Relaxed structures: In3AlPAs3

One point defect at a time was put into In3AlPAs3: Al interstitial; In interstitial. The perfect cell has 32 atoms. Its lattice was held, and the atoms relaxed.

In3AlPAs3 (Pm), relaxed in PBEsol:
{"group": "Pm", "cell": {"a": 7.246, "b": 4.196, "c": 7.262, "beta": 109.41}, "sites": [["Al", "1b", 0.6327, 0.5, 0.879], ["As", "1a", 0.0005, 0, 0.5003], ["As", "1a", 0.5097, 0, 0.989], ["As", "1b", 0.5054, 0.5, 0.517], ["In", "1a", 0.1211, 0, 0.8798], ["In", "1a", 0.6226, 0, 0.3729], ["In", "1b", 0.1231, 0.5, 0.3675], ["P", "1b", 0.985, 0.5, 0.9945]]}

In3AlPAs3 (Pm), relaxed in r2SCAN+D3(BJ):
{"group": "Pm", "cell": {"a": 7.239, "b": 4.188, "c": 7.255, "beta": 109.48}, "sites": [["Al", "1a", 0.6322, 0, 0.8786], ["As", "1a", 0.5056, 0, 0.5174], ["As", "1b", 0.0007, 0.5, 0.5006], ["As", "1b", 0.5101, 0.5, 0.9888], ["In", "1a", 0.1233, 0, 0.3677], ["In", "1b", 0.1214, 0.5, 0.88], ["In", "1b", 0.6228, 0.5, 0.3729], ["P", "1a", 0.984, 0, 0.9943]]}

A neutral Al interstitial in In3AlPAs3 (Pm), 32-atom cell, relaxed in r2SCAN:
33
Lattice="0 -8.4148 0 4.8435 4.2074 6.868 -9.7039 0 6.8799" pbc="T T T"
In -3.529 -6.311 2.562
In -0.001 -4.154 2.622
In -0.001 -0.053 2.622
As -1.145 -6.311 3.496
As -1.267 -2.104 3.542
As -4.853 -4.218 3.624
As 2.414 -4.155 3.641
As 2.414 -0.053 3.641
As -4.853 0.011 3.624
Al -6.025 -6.311 4.422
Al -4.764 -4.18 6.137
Al 2.473 -4.214 6.095
In -1.233 -2.104 6.141
Al -4.764 -0.027 6.137
Al 2.473 0.006 6.095
In -1.261 2.104 6.086
In -8.506 -2.104 6.162
In -8.648 -6.311 6.31
As 1.31 2.104 6.743
As 1.335 -2.104 6.823
As -5.948 -6.311 6.944
P -2.513 -4.209 6.861
As -5.933 -2.104 6.881
P -2.513 0.001 6.861
P 4.704 0.063 6.934
P 4.704 4.145 6.934
In -2.482 -4.288 9.398
In -2.482 0.08 9.398
In 1.199 2.104 9.363
In -6.046 -2.104 9.511
In -6.166 2.104 9.628
As -3.7 2.104 10.427
As -3.565 -2.104 10.475

A neutral Al interstitial in In3AlPAs3 (Pm), 32-atom cell, relaxed in PBEsol:
33
Lattice="0 -8.3918 0 4.831 4.1959 6.8499 -9.6602 0 6.8487" pbc="T T T"
In -3.53 -6.294 2.554
In 0.004 -4.155 2.612
In 0.004 -0.041 2.612
As -1.149 -6.294 3.492
As -1.241 -2.098 3.532
As -4.818 -4.182 3.595
As 2.406 -4.148 3.637
As -4.818 -0.014 3.595
As 2.406 -0.048 3.637
Al -6.009 -6.294 4.383
Al -4.752 -4.175 6.113
Al 2.475 -4.193 6.088
In -8.467 -2.098 6.144
In -1.233 -2.098 6.126
Al -4.752 -0.021 6.113
Al 2.475 -0.003 6.088
In -1.253 2.098 6.077
In -8.591 -6.294 6.255
As 1.313 2.098 6.716
P -2.497 -4.199 6.841
As -5.91 -2.098 6.847
As 1.323 -2.098 6.805
P -2.497 0.003 6.841
As -5.93 -6.294 6.934
P 4.711 0.05 6.917
P 4.711 4.146 6.917
In 1.234 2.098 9.321
In -2.459 -4.271 9.369
In -2.459 0.076 9.369
In -6.046 -2.098 9.459
In -6.123 2.098 9.603
As -3.578 -2.098 10.414
As -3.667 2.098 10.398

A neutral Al interstitial in In3AlPAs3 (Pm), 32-atom cell, relaxed in r2SCAN+D3(BJ):
33
Lattice="0 -8.3751 0 4.8229 4.1876 6.8375 -9.6557 0 6.8445" pbc="T T T"
In -3.515 -6.281 2.55
In -0.002 -4.133 2.607
In -0.002 -0.055 2.607
As -1.139 -6.281 3.479
As -1.266 -2.094 3.528
As -4.826 -4.19 3.602
As 2.401 -4.131 3.625
As 2.401 -0.057 3.625
As -4.826 0.002 3.602
Al -5.993 -6.281 4.4
Al -4.742 -4.165 6.105
Al 2.464 -4.191 6.067
In -8.457 -2.094 6.134
In -1.226 -2.094 6.116
Al -4.742 -0.023 6.105
Al 2.464 0.003 6.067
In -1.254 2.094 6.058
In -8.598 -6.281 6.284
As 1.308 2.094 6.701
P -2.499 -4.19 6.828
As -5.897 -2.094 6.843
As 1.329 -2.094 6.792
P -2.499 0.002 6.828
As -5.919 -6.281 6.922
P 4.686 0.063 6.901
P 4.686 4.125 6.901
In 1.197 2.094 9.306
In -2.466 -4.269 9.353
In -2.466 0.081 9.353
In -6.013 -2.094 9.46
In -6.139 2.094 9.59
As -3.547 -2.094 10.428
As -3.681 2.094 10.381

A neutral In interstitial in In3AlPAs3 (Pm), 32-atom cell, relaxed in r2SCAN:
33
Lattice="0 -8.4148 0 4.8435 4.2074 6.868 -9.7039 0 6.8799" pbc="T T T"
In -0.023 -4.207 2.537
In -0.09 0 2.561
As -1.239 -6.295 3.462
As -4.818 -4.207 3.499
As 2.368 -4.207 3.546
As -1.239 -2.119 3.462
As -4.85 0 3.572
As 2.416 0 3.699
Al -4.589 -4.207 5.937
Al 2.31 -4.207 5.997
Al -4.763 0 6.025
In -1.246 -2.069 6.066
In -1.246 2.069 6.066
Al 2.457 0 6.156
As -5.851 -6.178 6.735
As -5.851 -2.237 6.735
P -2.412 -4.207 6.843
P 4.537 -4.207 6.769
As 1.282 -2.094 6.805
As 1.282 2.094 6.805
P -2.535 0 6.851
P 4.719 0 6.869
In -7.304 0 7.706
In -2.401 -4.207 9.397
In 1.183 -2.127 9.421
In -2.407 0 9.403
In 1.183 2.127 9.421
In -6.052 -6.254 9.484
In -6.052 -2.161 9.484
As -3.615 -2.106 10.306
As -3.615 2.106 10.306
In -3.752 -2.057 12.891
In -3.752 2.057 12.891

A neutral In interstitial in In3AlPAs3 (Pm), 32-atom cell, relaxed in PBEsol:
33
Lattice="0 -8.3918 0 4.831 4.1959 6.8499 -9.6602 0 6.8487" pbc="T T T"
In -0.016 -4.196 2.526
In -0.087 0 2.557
As -1.233 -6.275 3.451
As -4.8 -4.196 3.474
As 2.365 -4.196 3.539
As -1.233 -2.117 3.451
As -4.834 0 3.559
As 2.407 0 3.691
Al -4.564 -4.196 5.908
Al 2.314 -4.196 5.987
In -1.237 -2.062 6.047
Al -4.753 0 6.011
In -1.237 2.062 6.047
Al 2.455 0 6.151
As -5.833 -6.158 6.705
As -5.833 -2.233 6.705
P -2.391 -4.196 6.818
P 4.551 -4.196 6.757
As 1.281 -2.09 6.786
P -2.519 0 6.823
As 1.281 2.09 6.786
P 4.718 0 6.852
In -7.263 0 7.683
In -6.024 -6.238 9.443
In -2.385 -4.196 9.36
In -6.024 -2.154 9.443
In 1.184 -2.125 9.391
In -2.391 0 9.362
In 1.184 2.125 9.391
As -3.593 -2.1 10.263
As -3.593 2.1 10.263
In -3.72 -2.05 12.841
In -3.72 2.05 12.841

A neutral In interstitial in In3AlPAs3 (Pm), 32-atom cell, relaxed in r2SCAN+D3(BJ):
33
Lattice="0 -8.3751 0 4.8229 4.1876 6.8375 -9.6557 0 6.8445" pbc="T T T"
In -0.024 -4.188 2.526
In -0.09 0 2.547
As -1.233 -6.266 3.449
As -1.233 -2.109 3.449
As -4.791 -4.188 3.478
As 2.358 -4.188 3.523
As -4.826 0 3.555
As 2.408 0 3.684
Al -4.548 -4.188 5.903
Al 2.294 -4.188 5.959
In -1.238 -2.054 6.042
Al -4.742 0 5.996
In -1.238 2.054 6.042
Al 2.453 0 6.129
As -5.818 -6.146 6.697
P 4.505 -4.188 6.735
As -5.818 -2.229 6.697
P -2.388 -4.188 6.814
As 1.281 -2.083 6.767
P -2.526 0 6.825
P 4.699 0 6.842
As 1.281 2.083 6.767
In -7.281 0 7.669
In -6.02 -6.225 9.431
In -2.387 -4.188 9.355
In -6.02 -2.15 9.431
In 1.182 -2.119 9.373
In -2.393 0 9.366
In 1.182 2.119 9.373
As -3.597 -2.097 10.263
As -3.597 2.097 10.263
In -3.731 -2.05 12.838
In -3.731 2.05 12.838
